Crystal record: Lu12Ni2In3 (I4/mmm)

The starting structure is that of Lu12Fe2Pb3 (I4/mmm), with Fe replaced by Ni, and Pb replaced by In.

Method
VASP relaxed the atoms and the lattice in PBE, with PBE PAW potentials (Ni_pv, In_d, Lu_3), a 520 eV cutoff, Gaussian smearing of 0.1 eV and 4×4×4 k-points along the computed cell's own vectors. The spins are collinear and spin–orbit coupling is left out, so no moment has an orbital part. An atom's moment is the part within a sphere round it, so the atoms' moments needn't add up to the cell's.

Computing times, on virtual CPUs of a shared Intel Xeon server
Method | k-points | Work | Runs | Total CPU time
PBE (VASP) | 4×4×4 | 1 cell of 17 atoms, relaxed | 5 | 4.2 h
A total includes any relaxation, mostly from another method's geometry, and further runs for band edges, spin states, other properties or references, whose cells and meshes can differ.

The PBE formation energy is against the pure elements, each relaxed by the same method, and has no fitted corrections. In a test on known compounds, such values lay typically 0.05 eV per atom from measured enthalpies, and over 0.18 in one case of ten. It doesn't show whether the crystal is stable against other compounds.

Structure
The crystal is tetragonal, I4/mmm (No. 139), with a = 9.469 Å, c = 9.704 Å. These and the sites are of the conventional cell, and the computed one has 17 atoms.

Element | Site | Position | Spin moment in PBE (μB)
Ni | 4e | 0, 0, 0.3582 | 0.00
In | 2a | 0, 0, 0 | 0.00
In | 4c | 0, 1/2, 0 | 0.00
Lu | 8h | 0.3115, 0.3115, 0 | 0.00
Lu | 16n | 0, 0.2501, 0.2046 | 0.00

Results
Property | Method and value
Net spin moment of the 17-atom cell | PBE gives 0.00 μB
Formation energy | PBE gives −0.318 eV/atom
Volume | PBE gives 25.59 Å³ per atom

In PBE the state given has no atom with a moment of 0.1 μB or more, and no gap or one of under 0.1 eV. Its spins started with sizes of 1.5 μB on Ni. The crystal was first relaxed from a start with parallel spins, and one other pattern of signs was then tried at that geometry. That ended with much the same moments as the first. An order that wasn't tried may lie lower. The relaxation kept the symmetry of the atoms and their starting spins. Any distortions of under 0.02 Å were then averaged out.